Relaxed structures from a DFT study of Co on Si's site in Si (Fd-3m)

They can include metastable forms, forms that only their symmetry keeps from distorting, and reference structures, such as a clean host or a free molecule. Many lattices were held, and may come from another functional.

A supercell with the defect (1 Co and 63 Si atoms, charge +1), relaxed in r2SCAN:
64
Lattice="0 0 10.8796 0 -10.8796 0 10.8796 0 0" pbc="T T T"
Co 0.68 -10.2 0.681
Si 6.12 -10.2 0.681
Si 3.385 -7.495 0.698
Si 8.855 -7.495 0.665
Si 0.68 -4.76 0.681
Si 6.12 -4.76 0.681
Si 3.385 -2.025 0.665
Si 8.855 -2.025 0.698
Si 10.252 -8.893 1.988
Si 4.764 -8.841 2.041
Si 2.039 -6.116 2.041
Si 7.487 -6.128 2.046
Si 4.752 -3.393 2.046
Si 10.201 -3.404 2.041
Si 7.476 -0.679 2.041
Si 1.987 -0.627 1.988
Si 3.385 -10.183 3.386
Si 8.855 -10.216 3.386
Si 0.696 -7.495 3.386
Si 6.121 -7.48 3.401
Si 3.4 -4.759 3.401
Si 8.84 -4.761 3.401
Si 0.664 -2.025 3.386
Si 6.118 -2.04 3.401
Si 2.039 -8.841 4.765
Si 7.487 -8.835 4.754
Si 4.761 -6.119 4.762
Si 10.195 -6.128 4.754
Si 2.045 -3.393 4.754
Si 7.479 -3.401 4.762
Si 4.752 -0.685 4.754
Si 10.201 -0.679 4.765
Si 0.68 -10.2 6.121
Si 6.12 -10.2 6.121
Si 3.4 -7.48 6.122
Si 8.84 -7.48 6.12
Si 0.68 -4.76 6.121
Si 6.12 -4.76 6.121
Si 3.4 -2.04 6.12
Si 8.84 -2.04 6.122
Si 4.752 -8.835 7.489
Si 10.201 -8.841 7.477
Si 2.045 -6.128 7.489
Si 7.479 -6.119 7.48
Si 4.761 -3.401 7.48
Si 10.195 -3.393 7.489
Si 2.039 -0.679 7.477
Si 7.487 -0.685 7.489
Si 6.118 -7.48 8.841
Si 3.4 -4.761 8.841
Si 8.84 -4.759 8.841
Si 6.121 -2.04 8.841
Si 3.385 -10.216 8.856
Si 8.855 -10.183 8.856
Si 0.664 -7.495 8.856
Si 0.697 -2.025 8.856
Si 7.476 -8.841 10.202
Si 4.752 -6.128 10.196
Si 10.201 -6.116 10.202
Si 2.039 -3.404 10.202
Si 7.487 -3.393 10.196
Si 4.764 -0.679 10.202
Si 1.987 -8.893 10.254
Si 10.252 -0.627 10.254

A supercell with the defect (1 Co and 215 Si atoms, charge +1), relaxed in r2SCAN:
216
Lattice="0 0 16.3194 0 -16.3194 0 16.3194 0 0" pbc="T T T"
Co 0.68 -15.64 0.68
Si 6.122 -15.64 0.68
Si 11.557 -15.64 0.68
Si 3.381 -12.939 0.694
Si 8.84 -12.92 0.68
Si 14.299 -12.939 0.665
Si 0.68 -10.197 0.68
Si 6.112 -10.208 0.684
Si 11.568 -10.208 0.676
Si 3.4 -7.48 0.68
Si 8.84 -7.48 0.68
Si 14.28 -7.48 0.68
Si 0.68 -4.762 0.68
Si 6.112 -4.752 0.676
Si 11.568 -4.752 0.684
Si 3.381 -2.021 0.665
Si 8.84 -2.04 0.68
Si 14.299 -2.021 0.694
Si 4.764 -14.28 2.04
Si 10.198 -14.28 2.04
Si 15.699 -14.339 1.98
Si 2.039 -11.555 2.04
Si 7.479 -11.56 2.04
Si 12.931 -11.571 2.044
Si 4.759 -8.839 2.04
Si 10.204 -8.844 2.04
Si 15.64 -8.838 2.04
Si 2.039 -6.121 2.04
Si 7.475 -6.115 2.04
Si 12.92 -6.119 2.04
Si 4.747 -3.388 2.044
Si 10.199 -3.399 2.04
Si 15.64 -3.404 2.04
Si 7.481 -0.679 2.04
Si 12.915 -0.679 2.04
Si 1.979 -0.62 1.98
Si 14.299 -15.654 3.381
Si 3.381 -15.625 3.381
Si 8.84 -15.64 3.4
Si 0.695 -12.939 3.381
Si 6.122 -12.918 3.402
Si 11.562 -12.923 3.396
Si 3.402 -10.198 3.402
Si 8.841 -10.2 3.399
Si 14.283 -10.202 3.396
Si 0.68 -7.48 3.4
Si 6.119 -7.479 3.399
Si 11.56 -7.481 3.399
Si 3.397 -4.758 3.396
Si 8.839 -4.759 3.399
Si 14.278 -4.762 3.402
Si 0.666 -2.021 3.381
Si 6.118 -2.037 3.396
Si 11.558 -2.042 3.402
Si 12.931 -14.276 4.748
Si 15.635 -11.571 4.748
Si 2.043 -3.388 4.748
Si 4.747 -0.683 4.748
Si 2.039 -14.28 4.764
Si 7.479 -14.28 4.759
Si 4.759 -11.56 4.76
Si 10.201 -11.56 4.759
Si 2.039 -8.839 4.759
Si 7.48 -8.839 4.759
Si 12.92 -8.841 4.759
Si 4.759 -6.118 4.759
Si 10.199 -6.12 4.759
Si 15.64 -6.119 4.759
Si 7.478 -3.399 4.759
Si 12.92 -3.399 4.76
Si 10.199 -0.679 4.759
Si 15.64 -0.679 4.764
Si 0.68 -15.64 6.122
Si 6.112 -15.636 6.111
Si 11.568 -15.643 6.111
Si 3.402 -12.918 6.122
Si 8.841 -12.921 6.119
Si 14.283 -12.923 6.117
Si 0.684 -10.208 6.111
Si 6.12 -10.2 6.12
Si 11.561 -10.201 6.119
Si 3.399 -7.479 6.119
Si 8.84 -7.48 6.119
Si 14.281 -7.481 6.119
Si 0.676 -4.752 6.111
Si 6.119 -4.759 6.119
Si 11.56 -4.76 6.12
Si 3.397 -2.037 6.117
Si 8.839 -2.039 6.119
Si 14.278 -2.042 6.122
Si 4.759 -14.28 7.48
Si 10.204 -14.279 7.476
Si 15.64 -14.28 7.482
Si 2.039 -11.56 7.48
Si 7.48 -11.56 7.48
Si 12.92 -11.56 7.479
Si 4.759 -8.839 7.48
Si 10.2 -8.84 7.48
Si 15.639 -8.844 7.476
Si 2.04 -6.115 7.476
Si 7.479 -6.119 7.48
Si 12.92 -6.12 7.48
Si 4.759 -3.399 7.479
Si 10.199 -3.399 7.48
Si 15.64 -3.399 7.48
Si 2.039 -0.679 7.482
Si 7.475 -0.68 7.476
Si 12.92 -0.679 7.48
Si 3.4 -15.64 8.839
Si 8.84 -15.64 8.839
Si 14.28 -15.64 8.839
Si 0.68 -12.92 8.839
Si 6.119 -12.921 8.84
Si 11.56 -12.921 8.839
Si 3.399 -10.2 8.84
Si 8.84 -10.2 8.839
Si 14.281 -10.2 8.839
Si 0.68 -7.48 8.839
Si 6.12 -7.48 8.839
Si 11.56 -7.48 8.839
Si 3.399 -4.759 8.839
Si 8.84 -4.76 8.839
Si 14.281 -4.759 8.84
Si 0.68 -2.04 8.839
Si 6.119 -2.039 8.839
Si 11.56 -2.039 8.84
Si 2.039 -14.28 10.198
Si 7.475 -14.279 10.204
Si 12.92 -14.28 10.2
Si 4.759 -11.56 10.201
Si 10.199 -11.56 10.2
Si 15.64 -11.56 10.2
Si 2.04 -8.844 10.204
Si 7.479 -8.84 10.2
Si 12.92 -8.839 10.2
Si 4.759 -6.12 10.2
Si 10.2 -6.119 10.2
Si 15.639 -6.115 10.204
Si 2.039 -3.399 10.2
Si 7.48 -3.399 10.2
Si 12.92 -3.399 10.201
Si 4.759 -0.679 10.2
Si 10.204 -0.68 10.204
Si 15.64 -0.679 10.198
Si 0.68 -15.64 11.557
Si 6.112 -15.643 11.568
Si 11.568 -15.636 11.568
Si 3.397 -12.923 11.562
Si 8.839 -12.921 11.56
Si 14.278 -12.918 11.557
Si 0.676 -10.208 11.568
Si 6.119 -10.201 11.56
Si 11.56 -10.2 11.559
Si 3.399 -7.481 11.56
Si 8.84 -7.48 11.56
Si 14.281 -7.479 11.56
Si 0.684 -4.752 11.568
Si 6.12 -4.76 11.559
Si 11.561 -4.759 11.56
Si 3.402 -2.042 11.557
Si 8.841 -2.039 11.56
Si 14.283 -2.037 11.562
Si 4.747 -14.276 12.932
Si 10.199 -14.28 12.921
Si 15.64 -14.28 12.916
Si 2.043 -11.571 12.932
Si 7.478 -11.56 12.921
Si 12.92 -11.56 12.92
Si 4.759 -8.841 12.921
Si 10.199 -8.839 12.92
Si 15.64 -8.839 12.921
Si 2.039 -6.119 12.921
Si 7.48 -6.12 12.92
Si 12.92 -6.118 12.921
Si 4.759 -3.399 12.92
Si 10.201 -3.399 12.921
Si 15.635 -3.388 12.932
Si 2.039 -0.679 12.916
Si 7.479 -0.679 12.921
Si 12.931 -0.683 12.932
Si 3.381 -15.654 14.298
Si 8.84 -15.64 14.279
Si 14.299 -15.625 14.298
Si 0.666 -12.939 14.298
Si 6.118 -12.923 14.283
Si 11.558 -12.918 14.277
Si 3.397 -10.202 14.283
Si 8.839 -10.2 14.28
Si 14.278 -10.198 14.277
Si 0.68 -7.48 14.279
Si 6.119 -7.481 14.28
Si 11.56 -7.479 14.28
Si 3.402 -4.762 14.277
Si 8.841 -4.759 14.28
Si 14.283 -4.758 14.283
Si 0.695 -2.021 14.298
Si 6.122 -2.042 14.277
Si 11.562 -2.037 14.283
Si 7.481 -14.28 15.64
Si 12.915 -14.28 15.64
Si 4.747 -11.571 15.636
Si 10.199 -11.56 15.64
Si 15.64 -11.555 15.64
Si 2.039 -8.838 15.64
Si 7.475 -8.844 15.639
Si 12.92 -8.839 15.64
Si 4.759 -6.119 15.64
Si 10.204 -6.115 15.639
Si 15.64 -6.121 15.64
Si 2.039 -3.404 15.64
Si 7.479 -3.399 15.64
Si 12.931 -3.388 15.636
Si 4.764 -0.679 15.64
Si 10.198 -0.679 15.64
Si 1.979 -14.339 15.7
Si 15.699 -0.62 15.7

A supercell with the defect (1 Co and 63 Si atoms, charge +1), relaxed in HSE06 with r2SCAN's correction to the forces for the k-mesh:
64
Lattice="0 0 10.8634 0 -10.8634 0 10.8634 0 0" pbc="T T T"
Co 0.685 -10.191 0.673
Si 6.112 -10.185 0.678
Si 3.38 -7.484 0.699
Si 8.842 -7.484 0.664
Si 0.68 -4.754 0.678
Si 6.112 -4.754 0.677
Si 3.384 -2.026 0.658
Si 8.842 -2.022 0.699
Si 10.237 -8.88 1.984
Si 4.757 -8.825 2.038
Si 2.033 -6.104 2.039
Si 7.475 -6.117 2.044
Si 4.745 -3.387 2.043
Si 10.183 -3.399 2.038
Si 7.462 -0.675 2.039
Si 1.991 -0.633 1.99
Si 3.38 -10.164 3.379
Si 8.842 -10.199 3.379
Si 0.694 -7.484 3.379
Si 6.112 -7.468 3.395
Si 3.396 -4.752 3.394
Si 8.826 -4.754 3.395
Si 0.659 -2.022 3.379
Si 6.11 -2.038 3.394
Si 7.475 -8.82 4.746
Si 10.178 -6.117 4.746
Si 2.041 -3.385 4.745
Si 4.743 -0.683 4.745
Si 2.033 -8.824 4.759
Si 4.752 -6.108 4.756
Si 7.466 -3.394 4.756
Si 10.182 -0.675 4.759
Si 0.68 -10.185 6.11
Si 6.112 -10.186 6.109
Si 3.396 -7.47 6.111
Si 8.826 -7.468 6.109
Si 0.68 -4.754 6.109
Si 6.112 -4.754 6.11
Si 3.397 -2.039 6.107
Si 8.828 -2.038 6.111
Si 4.745 -8.821 7.476
Si 10.183 -8.825 7.464
Si 2.041 -6.119 7.478
Si 7.466 -6.108 7.47
Si 4.753 -3.395 7.469
Si 10.179 -3.387 7.476
Si 2.036 -0.678 7.463
Si 7.477 -0.683 7.478
Si 3.383 -10.205 8.838
Si 8.842 -10.164 8.841
Si 0.659 -7.484 8.841
Si 6.11 -7.47 8.825
Si 3.397 -4.756 8.825
Si 8.828 -4.752 8.825
Si 0.7 -2.026 8.838
Si 6.114 -2.039 8.825
Si 1.991 -8.873 10.23
Si 7.462 -8.824 10.188
Si 4.743 -6.119 10.181
Si 10.182 -6.104 10.188
Si 2.036 -3.4 10.185
Si 7.477 -3.385 10.181
Si 4.758 -0.678 10.185
Si 10.231 -0.633 10.23

A supercell with the defect (1 Co and 63 Si atoms, charge +1), relaxed in PBEsol with r2SCAN's correction to the forces for the k-mesh:
64
Lattice="0 0 10.8716 0 -10.8716 0 10.8716 0 0" pbc="T T T"
Co 0.68 -10.193 0.679
Si 6.116 -10.193 0.679
Si 3.38 -7.493 0.693
Si 8.852 -7.493 0.665
Si 0.68 -4.757 0.679
Si 6.116 -4.757 0.679
Si 3.38 -2.021 0.665
Si 8.852 -2.021 0.693
Si 10.258 -8.899 1.972
Si 4.758 -8.834 2.038
Si 2.036 -6.112 2.038
Si 7.482 -6.123 2.044
Si 4.747 -3.388 2.044
Si 10.193 -3.399 2.038
Si 7.471 -0.677 2.038
Si 1.97 -0.611 1.972
Si 3.38 -10.179 3.378
Si 8.852 -10.207 3.378
Si 0.694 -7.493 3.378
Si 6.117 -7.476 3.396
Si 3.398 -4.756 3.396
Si 8.835 -4.758 3.396
Si 0.666 -2.021 3.378
Si 6.115 -2.039 3.396
Si 7.482 -8.828 4.748
Si 10.187 -6.123 4.748
Si 2.042 -3.388 4.748
Si 4.747 -0.683 4.748
Si 2.036 -8.834 4.76
Si 4.756 -6.114 4.758
Si 7.473 -3.397 4.758
Si 10.193 -0.677 4.76
Si 0.68 -10.193 6.114
Si 6.116 -10.193 6.114
Si 3.398 -7.476 6.115
Si 8.835 -7.476 6.113
Si 0.68 -4.757 6.114
Si 6.116 -4.757 6.114
Si 3.398 -2.039 6.113
Si 8.835 -2.039 6.115
Si 4.747 -8.828 7.484
Si 10.193 -8.834 7.473
Si 2.042 -6.123 7.484
Si 7.473 -6.114 7.474
Si 4.756 -3.397 7.474
Si 10.187 -3.388 7.484
Si 2.036 -0.677 7.473
Si 7.482 -0.683 7.484
Si 6.115 -7.476 8.833
Si 3.398 -4.758 8.833
Si 8.835 -4.756 8.833
Si 6.117 -2.039 8.833
Si 3.38 -10.207 8.851
Si 8.852 -10.179 8.851
Si 0.666 -7.493 8.851
Si 0.694 -2.021 8.851
Si 7.471 -8.834 10.195
Si 4.747 -6.123 10.189
Si 10.193 -6.112 10.195
Si 2.036 -3.399 10.195
Si 7.482 -3.388 10.189
Si 4.758 -0.677 10.195
Si 1.97 -8.899 10.26
Si 10.258 -0.611 10.26
